Relaxed structures: Cd4HgO5

Films of Cd4HgO5 with (001) faces were cut to different thicknesses. Each has the bulk's composition, and bare surfaces. The in-plane lattice was held at the bulk's, and all atoms relaxed.

The (001) surface of Cd4HgO5 (I4/m), 4.7 Å film, relaxed in r2SCAN (VASP):
20
Lattice="7.5437 0 0 0 7.5437 0 0 0 15.356" pbc="T T F"
O 0 0 6.422
Hg 3.772 3.772 6.428
Cd 2.244 0.762 6.522
O 4.54 1.47 6.501
Cd 6.782 2.244 6.522
O 1.47 3.003 6.501
O 6.073 4.54 6.501
Cd 0.762 5.3 6.522
O 3.003 6.073 6.501
Cd 5.3 6.782 6.522
Cd 4.534 1.528 8.834
Cd 1.528 3.01 8.834
Cd 6.016 4.534 8.834
Cd 3.01 6.016 8.834
Hg 0 0 8.928
O 2.302 0.769 8.855
O 6.775 2.302 8.855
O 3.772 3.772 8.934
O 0.769 5.242 8.855
O 5.242 6.775 8.855

The (001) surface of Cd4HgO5 (I4/m), 4.7 Å film, relaxed in PBEsol (Quantum ESPRESSO):
20
Lattice="7.508 0 0 0 7.508 0 0 0 15.356" pbc="T T F"
O 0 0 6.429
Hg 3.754 3.754 6.449
Cd 2.234 0.757 6.534
O 4.518 1.466 6.505
Cd 6.751 2.234 6.534
O 1.466 2.99 6.505
O 6.042 4.518 6.505
Cd 0.757 5.274 6.534
O 2.99 6.042 6.505
Cd 5.274 6.751 6.534
Cd 4.511 1.52 8.822
Cd 1.52 2.997 8.822
Cd 5.988 4.511 8.822
Cd 2.997 5.988 8.822
Hg 0 0 8.907
O 2.288 0.764 8.851
O 6.744 2.288 8.851
O 3.754 3.754 8.927
O 0.764 5.22 8.851
O 5.22 6.744 8.851

The (001) surface of Cd4HgO5 (I4/m), 7.1 Å film, relaxed in r2SCAN (VASP):
30
Lattice="7.5437 0 0 0 7.5437 0 0 0 17.7119" pbc="T T F"
Hg 3.772 3.772 6.401
O 0 0 6.509
Cd 2.27 0.769 6.523
O 4.569 1.467 6.484
Cd 6.775 2.27 6.523
O 1.467 2.974 6.484
O 6.077 4.569 6.484
Cd 0.769 5.273 6.523
O 2.974 6.077 6.484
Cd 5.273 6.775 6.523
Hg 0 0 8.856
O 2.351 0.788 8.856
Cd 4.547 1.534 8.856
O 6.756 2.351 8.856
Cd 1.534 2.997 8.856
O 3.772 3.772 8.856
Cd 6.009 4.547 8.856
O 0.788 5.192 8.856
Cd 2.997 6.009 8.856
O 5.192 6.756 8.856
O 0 0 11.203
Cd 2.27 0.769 11.189
O 4.569 1.467 11.228
Cd 6.775 2.27 11.189
O 1.467 2.974 11.228
O 6.077 4.569 11.228
Cd 0.769 5.273 11.189
O 2.974 6.077 11.228
Cd 5.273 6.775 11.189
Hg 3.772 3.772 11.311

The (001) surface of Cd4HgO5 (I4/m), 7.1 Å film, relaxed in PBEsol (Quantum ESPRESSO):
30
Lattice="7.508 0 0 0 7.508 0 0 0 17.7119" pbc="T T F"
Hg 3.754 3.754 6.423
Cd 2.266 0.764 6.542
O 4.558 1.465 6.495
Cd 6.744 2.266 6.542
O 1.465 2.95 6.495
O 6.043 4.558 6.495
Cd 0.764 5.242 6.542
O 2.95 6.043 6.495
Cd 5.242 6.744 6.542
O 0 0 6.559
Hg 0 0 8.856
O 2.357 0.789 8.856
Cd 4.534 1.53 8.856
O 6.719 2.357 8.856
Cd 1.53 2.974 8.856
O 3.754 3.754 8.856
Cd 5.978 4.534 8.856
O 0.789 5.151 8.856
Cd 2.974 5.978 8.856
O 5.151 6.719 8.856
O 0 0 11.153
Cd 2.266 0.764 11.17
O 4.558 1.465 11.217
Cd 6.744 2.266 11.17
O 1.465 2.95 11.217
O 6.043 4.558 11.217
Cd 0.764 5.242 11.17
O 2.95 6.043 11.217
Cd 5.242 6.744 11.17
Hg 3.754 3.754 11.289

The (001) surface of Cd4HgO5 (I4/m), 9.4 Å film, relaxed in r2SCAN (VASP):
40
Lattice="7.5437 0 0 0 7.5437 0 0 0 20.0679" pbc="T T F"
Hg 3.772 3.772 6.401
O 0 0 6.494
Cd 2.273 0.771 6.521
O 4.561 1.477 6.483
Cd 6.773 2.273 6.521
O 1.477 2.982 6.483
O 6.067 4.561 6.483
Cd 0.771 5.27 6.521
O 2.982 6.067 6.483
Cd 5.27 6.773 6.521
Hg 0 0 8.83
O 2.353 0.804 8.844
O 6.74 2.353 8.844
O 0.804 5.191 8.844
O 5.191 6.74 8.844
Cd 4.551 1.517 8.855
Cd 1.517 2.993 8.855
O 3.772 3.772 8.922
Cd 6.027 4.551 8.855
Cd 2.993 6.027 8.855
O 0 0 11.146
Cd 2.255 0.779 11.213
O 4.576 1.419 11.224
Cd 6.765 2.255 11.213
O 1.419 2.968 11.224
Hg 3.772 3.772 11.238
O 6.125 4.576 11.224
Cd 0.779 5.289 11.213
O 2.968 6.125 11.224
Cd 5.289 6.765 11.213
Cd 4.542 1.499 13.547
Cd 1.499 3.001 13.547
Cd 6.045 4.542 13.547
Cd 3.001 6.045 13.547
O 2.295 0.79 13.585
O 6.754 2.295 13.585
O 3.772 3.772 13.574
O 0.79 5.248 13.585
O 5.248 6.754 13.585
Hg 0 0 13.667

The (001) surface of Cd4HgO5 (I4/m), 9.4 Å film, relaxed in PBEsol (Quantum ESPRESSO):
40
Lattice="7.508 0 0 0 7.508 0 0 0 20.0679" pbc="T T F"
Hg 3.754 3.754 6.429
O 0 0 6.548
Cd 2.27 0.766 6.545
O 4.545 1.48 6.496
Cd 6.742 2.27 6.545
O 1.48 2.963 6.496
O 6.028 4.545 6.496
Cd 0.766 5.238 6.545
O 2.963 6.028 6.496
Cd 5.238 6.742 6.545
Hg 0 0 8.833
O 2.36 0.811 8.846
O 6.697 2.36 8.846
O 0.811 5.148 8.846
O 5.148 6.697 8.846
Cd 4.537 1.509 8.862
Cd 1.509 2.971 8.862
Cd 5.999 4.537 8.862
Cd 2.971 5.999 8.862
O 3.754 3.754 8.977
O 0 0 11.091
Cd 2.245 0.783 11.205
O 4.565 1.394 11.222
Cd 6.725 2.245 11.205
O 1.394 2.943 11.222
Hg 3.754 3.754 11.234
O 6.114 4.565 11.222
Cd 0.783 5.263 11.205
O 2.943 6.114 11.222
Cd 5.263 6.725 11.205
Cd 4.52 1.484 13.523
Cd 1.484 2.988 13.523
O 3.754 3.754 13.52
Cd 6.024 4.52 13.523
Cd 2.988 6.024 13.523
Hg 0 0 13.639
O 2.274 0.791 13.572
O 6.717 2.274 13.572
O 0.791 5.234 13.572
O 5.234 6.717 13.572
